Relaxed structures: MgScGaO4

In MgScGaO4, a fraction x of the Ga atoms was replaced by Al. Every composition used one cell of 14 atoms with 2 of these sites, and the atoms and the lattice relaxed.

Mg2Sc2AlGaO8 (Pm), relaxed in PBEsol (VASP):
{"group": "Pm", "cell": {"a": 5.666, "b": 3.27, "c": 8.525, "beta": 102.82}, "sites": [["Al", "1a", 0.2143, 0, 0.6406], ["Ga", "1b", 0.7122, 0.5, 0.6396], ["Mg", "1a", 0.7852, 0, 0.3479], ["Mg", "1b", 0.2805, 0.5, 0.348], ["O", "1a", 0.1394, 0, 0.4129], ["O", "1a", 0.2895, 0, 0.8656], ["O", "1a", 0.7038, 0, 0.1094], ["O", "1a", 0.888, 0, 0.6355], ["O", "1b", 0.2025, 0.5, 0.1093], ["O", "1b", 0.3689, 0.5, 0.637], ["O", "1b", 0.634, 0.5, 0.4061], ["O", "1b", 0.7889, 0.5, 0.8697], ["Sc", "1a", 0.9975, 0, 0.9895], ["Sc", "1b", 0.4953, 0.5, 0.989]]}

MgScAlO4 (R3m), relaxed in PBEsol (VASP):
{"group": "R3m", "cell": {"a": 3.242, "c": 24.837}, "sites": [["Al", "3a", 0, 0, 0.2133], ["Mg", "3a", 0, 0, 0.7827], ["O", "3a", 0, 0, 0.138], ["O", "3a", 0, 0, 0.2879], ["O", "3a", 0, 0, 0.703], ["O", "3a", 0, 0, 0.8792], ["Sc", "3a", 0, 0, 0.9954]]}
